Monoclinic Sr2Zn2In2GaPb3 from first principles

Sr2Zn2In2GaPb3 was built from SrZnInGa2 (Imm2) by replacing 75% of the Ga by Cd in an ordered pattern, then replacing Cd by Pb.

How was it computed?
The DFT code relaxed the cell in r2SCAN, with the DFT code's soft PAW datasets, plane waves to 500 eV, Gaussian smearing of 0.1 eV. A copy was also relaxed with the hybrid HSE06, PBEsol and the machine-learned potential PET-OMat-S.

Computing times, on virtual CPUs of a shared AMD EPYC server
Method | k-points | One run
r2SCAN | 5×5×5 | 2.7 min on 1 CPU
PBEsol | 5×5×5 | 86 s on 1 CPU
r2SCAN+rVV10 | 5×5×5 | 1.7 min on 1 CPU
HSE06 | 5×5×5 | 2 min on 6 CPUs
PET-OMat-S | n/a | under 1 s on 1 CPU
One run is the wall time to compute the 10-atom cell from scratch, at fixed geometry with those k-points, plus any analysis of its bands, orbitals and charges, which differs between methods.

HSE06 tends to make a metal's bands too wide and its moments too large, so a GGA is often nearer to measurement. The density of states is a broadened average over interpolated bands, and can be 20% or more from the value at the Fermi level itself.

Where are the atoms?
data_Sr2Zn2In2GaPb3
_symmetry_space_group_name_H-M 'C2'
_symmetry_Int_Tables_number 5
_cell_length_a 6.911
_cell_length_b 11.535
_cell_length_c 6.932
_cell_angle_alpha 90
_cell_angle_beta 96.48
_cell_angle_gamma 90
loop_
_atom_site_label
_atom_site_fract_x
_atom_site_fract_y
_atom_site_fract_z
Zn1 0.2305 0.8825 0.2301
Pb1 0.2312 0.1475 0.7634
Pb2 0 0.5006 0.5
Ga1 0 0.0012 0
Sr1 0.2591 0.2432 0.2476
In1 0 0.9765 0.5
In2 0 0.4782 0

What is known of its stability?
At 0 K, r2SCAN finds no imaginary vibration at the zone centre, though PET-OMat-S finds a vibration that is very soft or unstable.

What does the calculation predict?
Property | r2SCAN | HSE06 | PBEsol | PET-OMat-S
Formation energy (eV/atom) | −0.312 | −0.268 | −0.241 | −0.244
Volume per atom (Å³) | 27.46 | 27.86 | 26.79 | 28.57
Bulk modulus (GPa) | n/a | n/a | 42 | n/a
Density of states at E_F (states/eV per atom) | 0.30 | 0.27 | 0.34 | n/a
Shear modulus (GPa) | n/a | n/a | 12 | n/a
Debye temperature from elasticity (K) | n/a | n/a | 143 | n/a

It has no band gap in r2SCAN. It has none in HSE06 either.